BaLa2O2 (I4/mmm)

BaLa2O2 was modelled from BaY2O2 (I4/mmm) by replacing Y by La.

Method
Our DFT code relaxed the cell in r2SCAN, with our DFT code's soft PAW datasets, plane waves to 500 eV, Gaussian smearing of 0.1 eV. A copy was also relaxed with the hybrid HSE06 (our DFT code), PBEsol (our DFT code) and the machine-learned potential MACE-MPA-0.

Computing times, on virtual CPUs of a shared AMD EPYC server
Method | k-points | One run
r2SCAN (our DFT code) | 9×9×9 | 53 s on 1 CPU
r2SCAN (VASP) | 9×9×9 | not given
PBEsol (our DFT code) | 9×9×9 | 42 s on 1 CPU
LAK (VASP) | 9×9×9 | not given
r2SCAN-L (VASP) | 9×9×9 | not given
HISS (our DFT code) | 7×7×7 | 33 s on 6 CPUs
HSE06 (our DFT code) | 7×7×7 | 31 s on 6 CPUs
MACE-MPA-0 | n/a | under 1 s on 1 CPU
One run is the wall time to compute the 5-atom cell from scratch, at fixed geometry with those k-points, plus any analysis of its bands, orbitals and charges, which differs between methods.

HSE06 tends to make a metal's bands too wide and its moments too large, so a GGA is often nearer to measurement. The density of states is a broadened average over interpolated bands, and can be 20% or more from the value at the Fermi level itself.

Structure
{"space_group": "I4/mmm (No. 139)", "abc_angstrom": [4.191, 4.191, 19.862], "angles": [90, 90, 90], "sites": [["O", "4d", 0, 0.5, 0.25], ["La", "4e", 0, 0, 0.3075], ["Ba", "2a", 0, 0, 0]]}

Properties
Formation energy (eV/atom): r2SCAN gives −2.412, HSE06 gives −2.320, PBEsol gives −2.234, MACE-MPA-0 gives −2.382
Volume per atom (Å³): r2SCAN gives 34.89, HSE06 gives 34.67, PBEsol gives 33.00, MACE-MPA-0 gives 33.55
Bulk modulus (GPa): HSE06 gives 28, PBEsol gives 24, MACE-MPA-0 gives 34
Density of states at E_F (states/eV per atom): r2SCAN gives 0.88, HSE06 gives 0.69, PBEsol gives 1.10
Shear modulus (GPa): HSE06 gives 11, PBEsol gives 12, MACE-MPA-0 gives 17
Highest phonon at Γ (cm⁻¹): r2SCAN gives 372, HSE06 gives 374, PBEsol gives 367, MACE-MPA-0 gives 347

It has no band gap in r2SCAN. It has none in HISS or HSE06 either.

Stability
At 0 K, r2SCAN finds no imaginary vibration at the zone centre, though PBEsol finds an imaginary vibration in a supercell of 320 atoms, which may only come from too few k-points.